Relaxed structures: VAg3

Films of VAg3 with (111) faces were cut to different thicknesses. Each has the bulk's composition, and bare surfaces. The in-plane lattice was held at the bulk's, and all atoms relaxed.

The (111) surface of VAg3 (Pm-3m), 4.8 Å film, spin-polarized, relaxed in PBE (Quantum ESPRESSO):
8
Lattice="5.8416 0 0 -2.9208 5.059 0 0 0 15.3845" pbc="T T F"
Ag 0 1.673 6.4
Ag -1.472 4.222 6.4
Ag 1.472 4.222 6.4
V 2.921 1.686 6.761
V 0 3.373 8.623
Ag 1.449 0.837 8.984
Ag 4.392 0.837 8.984
Ag 2.921 3.386 8.984

The (111) surface of VAg3 (Pm-3m), 7.2 Å film, spin-polarized, relaxed in PBE (Quantum ESPRESSO):
12
Lattice="5.8416 0 0 -2.9208 5.059 0 0 0 17.769" pbc="T T F"
Ag 0 1.699 6.5
Ag -1.449 4.209 6.5
Ag 1.449 4.209 6.5
V 2.921 1.686 6.597
Ag 1.46 0.843 8.884
Ag 4.381 0.843 8.884
V 0 3.373 8.884
Ag 2.921 3.373 8.884
V 0 0 11.172
Ag -1.449 2.536 11.269
Ag 1.449 2.536 11.269
Ag 0 5.046 11.269

The (111) surface of VAg3 (Pm-3m), 9.5 Å film, spin-polarized, relaxed in PBE (Quantum ESPRESSO):
16
Lattice="5.8416 0 0 -2.9208 5.059 0 0 0 20.1535" pbc="T T F"
Ag 0 1.692 6.489
Ag -1.456 4.213 6.489
Ag 1.456 4.213 6.489
V 2.921 1.686 6.632
V 0 3.373 8.813
Ag 1.447 0.835 8.917
Ag 4.395 0.835 8.917
Ag 2.921 3.389 8.917
Ag -1.447 2.537 11.237
Ag 1.447 2.537 11.237
Ag 0 5.043 11.237
V 0 0 11.34
V 2.921 1.686 13.521
Ag 0 1.681 13.664
Ag -1.465 4.218 13.664
Ag 1.465 4.218 13.664
